SrPdZnAsSb (P4/nmm)

This crystal was built from SrPdCuAsSb (P4/nmm) by replacing Cu by Zn.

r2SCAN: meta-GGA DFT (our DFT code), gave the structure
PBEsol: plane-wave DFT (our DFT code), relaxed for itself
MACE-MPA-0: machine-learned potential, relaxed for itself

Computing times, on virtual CPUs of a shared AMD EPYC server
Method | k-points | One run
r2SCAN (our DFT code) | 8×8×3 | 67 s on 1 CPU
r2SCAN (VASP) | 8×8×3 | not given
PBEsol (our DFT code) | 8×8×3 | 39 s on 1 CPU
MS-B86bl (VASP) | 8×8×3 | not given
r2SCAN+SOC (our DFT code) | 8×8×3 | 71 s on 2 CPUs
HSE06 (our DFT code) | 8×8×3 | 95 s on 8 CPUs
MACE-MPA-0 | n/a | under 1 s on 1 CPU
PBEsol+DMFT (w2dynamics) | 8×8×4 | not given
One run is the wall time to compute the 10-atom cell from scratch, at fixed geometry with those k-points, plus any analysis of its bands, orbitals and charges, which differs between methods. DMFT's k-points and times are for primitive cells, which can have fewer atoms, and one run covers its bands and all the iterations of its loop.

A machine-learned potential finds that this structure, once disturbed, distorts and gains at least 7 meV per atom. The density of states is a broadened average over interpolated bands, and can be 20% or more from the value at the Fermi level itself.

The crystal is tetragonal (P4/nmm). Its primitive cell in extended XYZ format, in Å:
10
Lattice="4.6735 0 0 0 4.6735 0 0 0 10.211" pbc="T T T"
Zn 2.337 0 6.219
Zn 0 2.337 3.992
As 0 0 5.106
As 2.337 2.337 5.106
Sr 2.337 0 2.606
Sr 0 2.337 7.605
Pd 0 0 0
Pd 2.337 2.337 0
Sb 2.337 0 8.873
Sb 0 2.337 1.338

At 0 K, PBEsol finds it unstable, with imaginary vibration at the zone centre (down to 36i cm⁻¹).

Property | r2SCAN | PBEsol | MACE-MPA-0
Formation energy (eV/atom) | −0.698 | −0.632 | −0.631
Volume per atom (Å³) | 22.30 | 21.69 | 22.85
Density of states at E_F (states/eV per atom) | 0.49 | 0.49 | n/a
Highest phonon at Γ (cm⁻¹) | n/a | 198 | 160

It has no band gap in r2SCAN. It has none in HSE06 either. Dynamical mean-field theory (PBEsol+DMFT in w2dynamics; U = 5.1 eV and J = 0.7 eV on Pd d; a static U of 2 eV on As p and 2 eV on Sb p) describes the paramagnet at 600 K. Such results depend on U and J, and some true Mott insulators stay metals. The paramagnet is a Fermi liquid. It has a mass enhancement of 1.0 and no large unscreened d moment.